Crystal record: SnHf4O9 (C2)

This crystal was derived from SnGe4O9 (C2) by replacing Ge by Hf.

We optimised the atoms and lattice with plane-wave r2SCAN in our DFT code, keeping the symmetry. We then ran the hybrid HSE06 (our DFT code) on the result. For comparison we relaxed it with PBEsol (our DFT code).

Computing times, on virtual CPUs of a shared AMD EPYC server
Method | k-points | One run
r2SCAN (our DFT code) | 4×4×6 | 2 min on 1 CPU
PBEsol (our DFT code) | 4×4×6 | 79 s on 1 CPU
r2SCAN+rVV10 (our DFT code) | 4×4×6 | 93 s on 1 CPU
DD-RSH-CAM (VASP) | 2×2×3 | not given
HSE06 (our DFT code) | 3×3×4 | 87 s on 2 CPUs
One run is the wall time to compute the 14-atom cell from scratch, at fixed geometry with those k-points, plus any analysis of its bands, orbitals and charges, which differs between methods. One run of DD-RSH-CAM (VASP) leaves out the run for its permittivity. Semilocal runs correct the energies, forces and stresses of HSE06 (our DFT code) for a coarse k-mesh, and a single run's time leaves them out.

The HSE06 k-mesh is coarse, which can put its gap about 0.05 eV off.

The crystal is monoclinic (C2). Its primitive cell in POSCAR format:
SnHf4O9
1.0
4.0569 -5.9163 -0.2325
4.0569 5.9163 -0.2325
-2.4715 0 4.7996
O Hf Sn
9 4 1
Direct
0.7105 0.2895 0
0.2307 0.9026 0.8081
0.0974 0.7693 0.1919
0.5744 0.7389 0.9213
0.2611 0.4256 0.0787
0.776 0.6274 0.5485
0.3726 0.224 0.4515
0.5164 0.851 0.4482
0.149 0.4836 0.5518
0.3146 0.6854 0
0.4622 0.5378 0.5
0.9417 0.5605 0.3364
0.4395 0.0583 0.6636
0.0169 0.9831 0

At 0 K, r2SCAN finds it unstable, with imaginary vibration at the zone centre (down to 50i cm⁻¹).

Band gap (eV): r2SCAN gives 3.94, HSE06 gives 4.71, PBEsol gives 3.54
Formation energy (eV/atom): r2SCAN gives −3.213, PBEsol gives −3.019
Volume per atom (Å³): r2SCAN gives 15.97, PBEsol gives 15.76
Harmonic-mean electron mass (m_e): r2SCAN gives 1.703, HSE06 gives 1.658, PBEsol gives 1.712
Harmonic-mean hole mass (m_e): r2SCAN gives 2.35, HSE06 gives 2.21, PBEsol gives 2.24
Long-wavelength refractive index: r2SCAN gives 1.96, PBEsol gives 2.05

In r2SCAN the gap is direct; the valence edge is mainly O p and Sn s. AK13 in the program VASP disagrees on the harmonic-mean hole mass, giving 3.09 m_e.